Ge2CTe6 (C222)

This crystal was built from Si2CO6 (C222; itself made from SiO2 by substitution) by replacing Si by Ge, then replacing O by Te.

The geometry is from PBE (our DFT code, 420 eV cutoff) under symmetry constraints. Single-point runs followed with r2SCAN (VASP). Values from the machine-learned potential MACE-MPA-0 follow a separate relaxation.

Computing times, on virtual CPUs of a shared Intel Xeon (Granite Rapids) server
Method | k-points | One run
PBE (our DFT code) | 5×5×4 | 3.5 min on 1 CPU
r2SCAN (VASP) | 5×5×4 | not given
MACE-MPA-0 | n/a | under 1 s on 1 CPU
One run is the wall time to compute the 9-atom cell from scratch, at fixed geometry with those k-points, plus any analysis of its bands, orbitals and charges, which differs between methods.

A machine-learned potential finds that this structure, once disturbed, distorts and gains at least 83 meV per atom. The density of states is a broadened average over interpolated bands, and can be 20% or more from the value at the Fermi level itself. The orbitals' densities at the program's own Fermi level add up to more than the PBE density of states. Two such values in three are over 10% too low, and some by half. The formation energy's elemental references include diamond-cubic C.

The crystal is orthorhombic (C222). Its primitive cell in extended XYZ format, in Å:
9
Lattice="3.5311 -6.8167 0 3.5311 6.8167 0 0 0 7.5962" pbc="T T T"
C 3.531 0 3.798
Te 5.168 -0.977 4.961
Te 3.531 4.837 0
Te 5.168 0.977 2.635
Te 1.894 0.977 4.961
Te 3.531 -4.837 0
Te 1.894 -0.977 2.635
Ge 1.766 3.408 6.201
Ge 1.766 -3.408 1.396

Formation energy (eV/atom): PBE gives 0.489, MACE-MPA-0 gives 0.453
Volume per atom (Å³): PBE gives 40.63, MACE-MPA-0 gives 41.25
Density of states at E_F (states/eV per atom): PBE gives 0.23, r2SCAN gives 0.16

It has no band gap in PBE, and the states at the Fermi level are mainly Te p.

At 0 K, MACE-MPA-0 finds it unstable, with imaginary vibration at the zone centre (down to 31i cm⁻¹). In PBE it is unstable against its elements.